Relaxed structures: Ta2N

In Ta2N, a fraction x of the Ta atoms was replaced by V. Every composition used one cell of 9 atoms with 6 of these sites, and the atoms and the lattice relaxed.

Ta2N (P-31m), relaxed in vdW-DF3-opt1 (Quantum ESPRESSO):
{"group": "P-31m", "cell": {"a": 5.276, "c": 4.935}, "sites": [["N", "1a", 0, 0, 0], ["N", "2d", "1/3", "2/3", 0.5], ["Ta", "6k", 0, 0.3333, 0.2468]]}

Ta4V2N3 (C2/m), relaxed in PBEsol (our DFT code):
{"group": "C2/m", "cell": {"a": 5.081, "b": 8.979, "c": 4.811, "beta": 93.39}, "sites": [["N", "2a", 0, 0, 0], ["N", "4h", 0, 0.3355, 0.5], ["Ta", "8j", 0.178, 0.1642, 0.7584], ["V", "4i", 0.1707, 0.5, 0.7386]]}

Ta2V4N3 (C2/m), relaxed in PBEsol (our DFT code):
{"group": "C2/m", "cell": {"a": 5.023, "b": 8.616, "c": 4.665, "beta": 92.5}, "sites": [["N", "2a", 0, 0, 0], ["N", "4h", 0, 0.3276, 0.5], ["Ta", "4i", 0.1692, 0.5, 0.2455], ["V", "8j", 0.163, 0.1695, 0.2497]]}

Ta2V4N3 (C2/m), relaxed in vdW-DF3-opt1 (Quantum ESPRESSO):
{"group": "C2/m", "cell": {"a": 5.038, "b": 8.636, "c": 4.678, "beta": 92.55}, "sites": [["N", "2a", 0, 0, 0], ["N", "4h", 0, 0.3277, 0.5], ["Ta", "4i", 0.1692, 0.5, 0.2449], ["V", "8j", 0.1631, 0.1697, 0.2491]]}

Ta2V4N3 (C2/m), relaxed in LDA (VASP):
{"group": "C2/m", "cell": {"a": 4.999, "b": 8.562, "c": 4.64, "beta": 92.72}, "sites": [["N", "2a", 0, 0, 0], ["N", "4h", 0, 0.3273, 0.5], ["Ta", "4i", 0.1692, 0.5, 0.2455], ["V", "8j", 0.1628, 0.1696, 0.2498]]}

Ta2V4N3 (C2/m), relaxed in r2SCAN+SOC (our DFT code):
{"group": "C2/m", "cell": {"a": 5.046, "b": 8.663, "c": 4.689, "beta": 92.26}, "sites": [["N", "2a", 0, 0, 0], ["N", "4h", 0, 0.3281, 0.5], ["Ta", "4i", 0.169, 0.5, 0.2446], ["V", "8j", 0.1636, 0.17, 0.2485]]}

Ta2V4N3 (C2/m), relaxed in HSE06 (our DFT code):
{"group": "C2/m", "cell": {"a": 5.006, "b": 8.632, "c": 4.663, "beta": 92.3}, "sites": [["N", "2a", 0, 0, 0], ["N", "4h", 0, 0.3263, 0.5], ["Ta", "4i", 0.1703, 0.5, 0.2468], ["V", "8j", 0.1657, 0.1711, 0.2467]]}

TaV5N3 (Cm), relaxed in PBEsol (our DFT code):
{"group": "Cm", "cell": {"a": 4.939, "b": 8.51, "c": 4.58, "beta": 91.51}, "sites": [["N", "2a", 0.49, 0.5, 0.0113], ["N", "4b", 0.0045, 0.3309, 0.4914], ["Ta", "2a", 0.3355, 0, 0.7591], ["V", "2a", 0.168, 0.5, 0.2493], ["V", "4b", 0.1638, 0.17, 0.2484], ["V", "4b", 0.335, 0.3324, 0.7504]]}
